Relaxed structures: SrMnAl6

In SrMnAl6, every Sr atom was replaced by Ca, Ba or La. Each began in the structure of SrMnAl6, and the atoms and the lattice relaxed within its symmetry.

SrMnAl6 (P4/mmm), spin-polarized, relaxed in PBEsol (VASP):
{"group": "P4/mmm", "cell": {"a": 4.223, "c": 8.737}, "sites": [["Al", "2h", 0.5, 0.5, 0.1473], ["Al", "4i", 0, 0.5, 0.338], ["Mn", "1b", 0, 0, 0.5], ["Sr", "1a", 0, 0, 0]]}

SrMnAl6 (P4/mmm), spin-polarized, relaxed in LDA (our DFT code):
{"group": "P4/mmm", "cell": {"a": 4.172, "c": 8.641}, "sites": [["Al", "2h", 0.5, 0.5, 0.1472], ["Al", "4i", 0, 0.5, 0.3398], ["Mn", "1b", 0, 0, 0.5], ["Sr", "1a", 0, 0, 0]]}

SrMnAl6 (P4/mmm), spin-polarized, relaxed in SCAN+rVV10 (VASP):
{"group": "P4/mmm", "cell": {"a": 4.278, "c": 8.655}, "sites": [["Al", "2h", 0.5, 0.5, 0.1487], ["Al", "4i", 0, 0.5, 0.3333], ["Mn", "1b", 0, 0, 0.5], ["Sr", "1a", 0, 0, 0]]}

SrMnAl6 (P4/mmm), spin-polarized, relaxed in r2SCAN (our DFT code):
{"group": "P4/mmm", "cell": {"a": 4.299, "c": 8.704}, "sites": [["Al", "2h", 0.5, 0.5, 0.1491], ["Al", "4i", 0, 0.5, 0.3337], ["Mn", "1b", 0, 0, 0.5], ["Sr", "1a", 0, 0, 0]]}

SrMnAl6 (P4/mmm), spin-polarized, relaxed in HSE06 (our DFT code) (doubtful):
{"group": "P4/mmm", "cell": {"a": 4.271, "c": 8.987}, "sites": [["Al", "2h", 0.5, 0.5, 0.1457], ["Al", "4i", 0, 0.5, 0.3265], ["Mn", "1b", 0, 0, 0.5], ["Sr", "1a", 0, 0, 0]]}

CaMnAl6 (P4/mmm), spin-polarized, unstable to distortion according to a learned potential, relaxed in LDA (our DFT code):
{"group": "P4/mmm", "cell": {"a": 4.043, "c": 8.877}, "sites": [["Al", "2h", 0.5, 0.5, 0.1418], ["Al", "4i", 0, 0.5, 0.3384], ["Ca", "1a", 0, 0, 0], ["Mn", "1b", 0, 0, 0.5]]}

CaMnAl6 (P4/mmm), spin-polarized, unstable to distortion according to a learned potential, relaxed in r2SCAN (our DFT code) (doubtful):
{"group": "P4/mmm", "cell": {"a": 4.16, "c": 8.941}, "sites": [["Al", "2h", 0.5, 0.5, 0.1427], ["Al", "4i", 0, 0.5, 0.3297], ["Ca", "1a", 0, 0, 0], ["Mn", "1b", 0, 0, 0.5]]}

CaMnAl6 (P4/mmm), spin-polarized, unstable to distortion according to a learned potential, relaxed in HSE06 (our DFT code) (doubtful):
{"group": "P4/mmm", "cell": {"a": 4.165, "c": 9.126}, "sites": [["Al", "2h", 0.5, 0.5, 0.1406], ["Al", "4i", 0, 0.5, 0.3229], ["Ca", "1a", 0, 0, 0], ["Mn", "1b", 0, 0, 0.5]]}

BaMnAl6 (P4/mmm), spin-polarized, relaxed in LDA (our DFT code):
{"group": "P4/mmm", "cell": {"a": 4.267, "c": 8.588}, "sites": [["Al", "2h", 0.5, 0.5, 0.1521], ["Al", "4i", 0, 0.5, 0.3411], ["Ba", "1a", 0, 0, 0], ["Mn", "1b", 0, 0, 0.5]]}

BaMnAl6 (P4/mmm), spin-polarized, relaxed in r2SCAN (our DFT code):
{"group": "P4/mmm", "cell": {"a": 4.419, "c": 8.626}, "sites": [["Al", "2h", 0.5, 0.5, 0.1549], ["Al", "4i", 0, 0.5, 0.3363], ["Ba", "1a", 0, 0, 0], ["Mn", "1b", 0, 0, 0.5]]}

BaMnAl6 (P4/mmm), spin-polarized, relaxed in HSE06 (our DFT code) (doubtful):
{"group": "P4/mmm", "cell": {"a": 4.58, "c": 8.289}, "sites": [["Al", "2h", 0.5, 0.5, 0.1584], ["Al", "4i", 0, 0.5, 0.3323], ["Ba", "1a", 0, 0, 0], ["Mn", "1b", 0, 0, 0.5]]}

LaMnAl6 (P4/mmm), spin-polarized, relaxed in LDA (our DFT code):
{"group": "P4/mmm", "cell": {"a": 4.178, "c": 8.428}, "sites": [["Al", "2h", 0.5, 0.5, 0.1464], ["Al", "4i", 0, 0.5, 0.3387], ["La", "1a", 0, 0, 0], ["Mn", "1b", 0, 0, 0.5]]}

LaMnAl6 (P4/mmm), spin-polarized, relaxed in SCAN+rVV10 (VASP):
{"group": "P4/mmm", "cell": {"a": 4.264, "c": 8.529}, "sites": [["Al", "2h", 0.5, 0.5, 0.147], ["Al", "4i", 0, 0.5, 0.3324], ["La", "1a", 0, 0, 0], ["Mn", "1b", 0, 0, 0.5]]}

LaMnAl6 (P4/mmm), spin-polarized, relaxed in r2SCAN (our DFT code):
{"group": "P4/mmm", "cell": {"a": 4.274, "c": 8.58}, "sites": [["Al", "2h", 0.5, 0.5, 0.1469], ["Al", "4i", 0, 0.5, 0.3326], ["La", "1a", 0, 0, 0], ["Mn", "1b", 0, 0, 0.5]]}

LaMnAl6 (P4/mmm), spin-polarized, relaxed in HSE06 (our DFT code) (doubtful):
{"group": "P4/mmm", "cell": {"a": 4.272, "c": 8.71}, "sites": [["Al", "2h", 0.5, 0.5, 0.1451], ["Al", "4i", 0, 0.5, 0.3272], ["La", "1a", 0, 0, 0], ["Mn", "1b", 0, 0, 0.5]]}

LaMnAl6 (P4/mmm), held on the lattice of SrMnAl6, spin-polarized, relaxed in PBEsol (VASP):
{"group": "P4/mmm", "cell": {"a": 4.223, "c": 8.739}, "sites": [["Al", "2h", 0.5, 0.5, 0.145], ["Al", "4i", 0, 0.5, 0.3365], ["La", "1a", 0, 0, 0], ["Mn", "1b", 0, 0, 0.5]]}

LaMnAl6 (P4/mmm), held on the lattice of SrMnAl6, spin-polarized, relaxed in LDA (our DFT code):
{"group": "P4/mmm", "cell": {"a": 4.171, "c": 8.644}, "sites": [["Al", "2h", 0.5, 0.5, 0.1452], ["Al", "4i", 0, 0.5, 0.3384], ["La", "1a", 0, 0, 0], ["Mn", "1b", 0, 0, 0.5]]}

LaMnAl6 (P4/mmm), held on the lattice of SrMnAl6, spin-polarized, relaxed in r2SCAN (our DFT code):
{"group": "P4/mmm", "cell": {"a": 4.299, "c": 8.704}, "sites": [["Al", "2h", 0.5, 0.5, 0.1467], ["Al", "4i", 0, 0.5, 0.3323], ["La", "1a", 0, 0, 0], ["Mn", "1b", 0, 0, 0.5]]}

LaMnAl6 (P4/mmm), held on the lattice of SrMnAl6, spin-polarized, relaxed in HSE06 (our DFT code):
{"group": "P4/mmm", "cell": {"a": 4.269, "c": 8.992}, "sites": [["Al", "2h", 0.5, 0.5, 0.1432], ["Al", "4i", 0, 0.5, 0.3248], ["La", "1a", 0, 0, 0], ["Mn", "1b", 0, 0, 0.5]]}
